AgCuNiBi (F-43m)

AgCuNiBi was derived from AgCuNiSn (F-43m; itself made from Ni2CuSn by substitution) by replacing Sn by Bi.

We optimised the atoms and lattice with plane-wave PBE in GPAW, keeping the symmetry. For comparison we relaxed it with the machine-learned potential PET-OMat-S, r2SCAN (VASP) and LDA (VASP).

Computing times, on virtual CPUs of a shared server
Method | k-points | One run
PBE (GPAW) | 10×10×10 | 86 s on 2 CPUs
LDA (VASP) | 10×10×10 | not given
r2SCAN (VASP) | 10×10×10 | not given
PET-OMat-S | n/a | under 1 s on 1 CPU
One run is the wall time to compute the 4-atom cell from scratch, at fixed geometry with those k-points, plus any analysis of its bands, orbitals and charges, which differs between methods.

A machine-learned potential finds that this structure, once disturbed, distorts and gains at least 116 meV per atom. The density of states is a broadened average over interpolated bands, and can be 20% or more from the value at the Fermi level itself. The properties listed below are for a state with no moment on Ni. The Fermi velocity is from interpolated bands, which at times puts it 10 to 20% too low.

data_AgCuNiBi
_symmetry_space_group_name_H-M 'F-43m'
_symmetry_Int_Tables_number 216
_cell_length_a 6.523
_cell_length_b 6.523
_cell_length_c 6.523
_cell_angle_alpha 90
_cell_angle_beta 90
_cell_angle_gamma 90
loop_
_atom_site_label
_atom_site_fract_x
_atom_site_fract_y
_atom_site_fract_z
Ni1 0.25 0.25 0.25
Cu1 0 0 0
Ag1 0.25 0.25 0.75
Bi1 0 0 0.5

Property | PBE | PET-OMat-S | r2SCAN | LDA
Formation energy (eV/atom) | 0.273 | 0.288 | n/a | 0.294
Volume per atom (Å³) | 17.35 | 17.23 | 16.79 | 15.87
Density of states at E_F (states/eV per atom) | 0.36 | n/a | 0.35 | 0.34
Highest phonon at Γ (cm⁻¹) | n/a | 133 | n/a | n/a
Mean Fermi velocity (10⁵ m/s) | 5.9 | n/a | 6.4 | 6.3

It has no band gap in PBE.

At 0 K, PBE in the program VASP finds no imaginary vibration at the zone centre, though local-orbital PBEsol in the program SIESTA finds almost no stiffness against one strain. In PBE it is unstable against its elements.